Relaxed structures: WRh3

The amount of Sr in WRh3 was varied, by putting it in place of one Rh atom in cells of 24, 16 and 8 atoms. In each cell the atoms and the lattice relaxed.

Sr substituting for Rh in WRh3 (P63/mmc), 5.56% Sr, relaxed in r2SCAN:
24
Lattice="5.5817 0 -4.405 2.7932 -4.7665 4.408 -2.7932 -4.7665 -4.408" pbc="T T T"
Rh 2.746 -6.334 -5.534
Rh 1.423 -3.969 -5.514
Rh 4.165 -3.952 -5.487
W -0.001 -3.281 -3.443
W 2.79 -7.954 -3.304
Rh 5.614 -7.964 -3.287
Rh 1.414 -5.575 -3.269
Rh 4.167 -5.575 -3.339
Rh 2.79 -3.167 -3.304
Rh -1.3 -5.583 -3.209
W 5.582 -3.281 -3.166
Rh 4.117 -0.822 -3.234
Rh 1.49 -8.628 -1.148
W 0 -6.38 -1.102
W 5.421 -6.398 -1.128
Rh 2.835 -6.334 -1.074
Rh 1.415 -3.952 -1.122
Rh 4.158 -3.969 -1.095
Rh 6.884 -3.862 -1.052
W 2.953 -1.631 -1.073
Sr 0 -1.414 -1.102
Rh 1.299 -5.583 1.005
Rh 4.257 -5.588 1.033
Rh 2.76 -3.198 1.086

Sr substituting for Rh in WRh3 (P63/mmc), 5.56% Sr, relaxed in PBEsol:
24
Lattice="5.5407 0 -4.3863 2.7741 -4.7411 4.3911 -2.7741 -4.7411 -4.3911" pbc="T T T"
Rh 2.732 -6.301 -5.505
Rh 1.412 -3.948 -5.491
Rh 4.132 -3.939 -5.469
W -0.002 -3.248 -3.416
W 2.77 -7.911 -3.291
Rh 5.566 -7.924 -3.277
Rh 1.404 -5.541 -3.261
Rh 4.136 -5.541 -3.32
Rh 2.77 -3.152 -3.291
Rh -1.306 -5.557 -3.206
W 5.542 -3.248 -3.165
Rh 4.095 -0.816 -3.223
Rh 1.47 -8.594 -1.132
W 5.398 -6.358 -1.122
W -0.001 -6.338 -1.097
Rh 2.807 -6.301 -1.076
Rh 1.407 -3.939 -1.112
Rh 4.128 -3.948 -1.09
Rh 6.844 -3.853 -1.058
W 2.916 -1.616 -1.068
Sr -0.001 -1.419 -1.097
Rh 1.305 -5.557 1.011
Rh 4.218 -5.557 1.033
Rh 2.748 -3.183 1.087

Sr substituting for Rh in WRh3 (P63/mmc), 5.56% Sr, relaxed in r2SCAN+SOC:
24
Lattice="5.5831 0 -4.4059 2.7939 -4.767 4.4089 -2.7939 -4.767 -4.4089" pbc="T T T"
Rh 2.747 -6.335 -5.535
Rh 1.422 -3.969 -5.516
Rh 4.167 -3.952 -5.488
W 0 -3.281 -3.443
W 2.791 -7.954 -3.305
Rh 5.616 -7.965 -3.288
Rh 1.413 -5.577 -3.27
Rh 4.169 -5.577 -3.34
Rh 2.791 -3.167 -3.305
Rh -1.3 -5.584 -3.21
W 5.582 -3.281 -3.167
Rh 4.118 -0.822 -3.235
Rh 1.491 -8.63 -1.149
W 0 -6.38 -1.102
W 5.422 -6.397 -1.128
Rh 2.835 -6.335 -1.075
Rh 1.415 -3.952 -1.122
Rh 4.16 -3.969 -1.094
Rh 6.886 -3.863 -1.052
W 2.954 -1.63 -1.073
Sr 0 -1.414 -1.102
Rh 1.3 -5.584 1.006
Rh 4.258 -5.589 1.035
Rh 2.76 -3.198 1.087

Sr substituting for Rh in WRh3 (P63/mmc), 5.56% Sr, relaxed in HSE06:
24
Lattice="5.561 0 -4.3802 2.7835 -4.7451 4.3839 -2.7835 -4.7451 -4.3839" pbc="T T T"
Rh 2.725 -6.305 -5.514
Rh 1.421 -3.958 -5.481
Rh 4.149 -3.924 -5.457
W -0.005 -3.275 -3.436
W 2.78 -7.92 -3.286
Rh 5.597 -7.924 -3.259
Rh 4.151 -5.551 -3.328
Rh 2.78 -3.148 -3.286
Rh -1.284 -5.555 -3.191
Rh 1.409 -5.551 -3.243
Rh 4.101 -0.821 -3.22
W 5.565 -3.275 -3.136
Rh 1.494 -8.586 -1.152
W 0 -6.36 -1.096
W 5.394 -6.371 -1.118
Rh 2.835 -6.305 -1.058
Rh 4.139 -3.958 -1.091
Rh 1.411 -3.924 -1.114
W 2.949 -1.626 -1.07
Sr 0 -1.4 -1.096
Rh 6.85 -3.841 -1.036
Rh 1.283 -5.555 0.999
Rh 4.243 -5.566 1.032
Rh 2.747 -3.179 1.071

Sr substituting for Rh in WRh3 (P63/mmc), 8.33% Sr, relaxed in r2SCAN:
16
Lattice="5.717 0 0 -2.8585 4.7556 0 0 0 8.8269" pbc="T T T"
W 2.859 1.494 0.98
Rh -1.333 3.88 0.994
Rh 1.333 3.88 0.994
Rh 0 1.514 1.108
Rh 1.572 1.041 3.31
Rh 4.145 1.041 3.31
W 0 3.018 3.31
Sr 2.859 3.619 3.31
Rh 0 1.514 5.512
W 2.859 1.494 5.64
Rh -1.333 3.88 5.626
Rh 1.333 3.88 5.626
Rh 1.411 0.801 7.724
Rh 4.306 0.801 7.724
W 0 3.06 7.724
Rh 2.859 3.128 7.724

Sr substituting for Rh in WRh3 (P63/mmc), 8.33% Sr, relaxed in PBEsol:
16
Lattice="5.6238 0 0 -2.8119 4.7375 0 0 0 8.8127" pbc="T T T"
W 2.812 1.495 0.983
Rh -1.334 3.887 0.998
Rh 1.334 3.887 0.998
Rh 0 1.532 1.117
Rh 1.506 0.962 3.305
Rh 4.118 0.962 3.305
W 0 3.063 3.305
Sr 2.812 3.494 3.305
Rh 0 1.532 5.493
W 2.812 1.495 5.627
Rh -1.334 3.887 5.611
Rh 1.334 3.887 5.611
Rh 1.386 0.803 7.711
Rh 4.238 0.803 7.711
W 0 3.082 7.711
Rh 2.812 3.128 7.711

Sr substituting for Rh in WRh3 (P63/mmc), 8.33% Sr, relaxed in r2SCAN+SOC:
16
Lattice="5.7186 0 0 -2.8593 4.756 0 0 0 8.8278" pbc="T T T"
W 2.859 1.492 0.979
Rh -1.333 3.881 0.995
Rh 1.333 3.881 0.995
Rh 0 1.515 1.11
Rh 1.571 1.038 3.31
Rh 4.148 1.038 3.31
W 0 3.024 3.31
Sr 2.859 3.616 3.31
Rh 0 1.515 5.511
W 2.859 1.492 5.642
Rh -1.333 3.881 5.626
Rh 1.333 3.881 5.626
Rh 1.412 0.801 7.724
Rh 4.307 0.801 7.724
W 0 3.062 7.724
Rh 2.859 3.128 7.724

Sr substituting for Rh in WRh3 (P63/mmc), 8.33% Sr, relaxed in HSE06:
16
Lattice="5.7201 0 0 -2.86 4.7308 0 0 0 8.7665" pbc="T T T"
W 2.86 1.48 0.965
Rh -1.32 3.849 0.995
Rh 1.32 3.849 0.995
Rh 0 1.498 1.093
Rh 1.581 1.081 3.287
Rh 4.139 1.081 3.287
W 0 2.985 3.287
Sr 2.86 3.649 3.287
Rh 0 1.498 5.482
W 2.86 1.48 5.61
Rh -1.32 3.849 5.58
Rh 1.32 3.849 5.58
Rh 1.414 0.789 7.671
Rh 4.306 0.789 7.671
W 0 3.024 7.671
Rh 2.86 3.098 7.671

Sr substituting for Rh in WRh3 (P63/mmc), 16.7% Sr, relaxed in r2SCAN:
8
Lattice="0 0 -4.0339 3.7397 -4.3601 0 -3.7397 -4.3601 0" pbc="T T T"
Rh 0 -7.44 -3.025
Rh -1.669 -5.43 -3.025
Rh 1.669 -5.43 -3.025
W 0 -3.597 -3.025
W 0 -5.897 -1.008
Rh -1.556 -3.156 -1.008
Rh 1.556 -3.156 -1.008
Sr 0 -0.773 -1.008

Sr substituting for Rh in WRh3 (P63/mmc), 16.7% Sr, relaxed in PBEsol:
8
Lattice="0 0 -3.9804 3.7722 -4.2568 0 -3.7722 -4.2568 0" pbc="T T T"
Rh 0 -7.277 -2.985
Rh -1.703 -5.306 -2.985
Rh 1.703 -5.306 -2.985
W 0 -3.473 -2.985
W 0 -5.711 -0.995
Rh -1.625 -3.097 -0.995
Rh 1.625 -3.097 -0.995
Sr 0 -0.786 -0.995

Sr substituting for Rh in WRh3 (P63/mmc), 16.7% Sr, relaxed in r2SCAN+SOC:
8
Lattice="0 0 -4.0301 3.7468 -4.354 0 -3.7468 -4.354 0" pbc="T T T"
Rh 0 -7.431 -3.023
Rh -1.671 -5.422 -3.023
Rh 1.671 -5.422 -3.023
W 0 -3.584 -3.023
W 0 -5.884 -1.008
Rh -1.565 -3.156 -1.008
Rh 1.565 -3.156 -1.008
Sr 0 -0.776 -1.008

Sr substituting for Rh in WRh3 (P63/mmc), 16.7% Sr, relaxed in HSE06:
8
Lattice="0 0 -4.0339 3.6936 -4.371 0 -3.6936 -4.371 0" pbc="T T T"
Rh 0 -7.453 -3.025
Rh -1.647 -5.445 -3.025
Rh 1.647 -5.445 -3.025
W 0 -3.625 -3.025
W 0 -5.933 -1.008
Rh -1.514 -3.153 -1.008
Rh 1.514 -3.153 -1.008
Sr 0 -0.76 -1.008
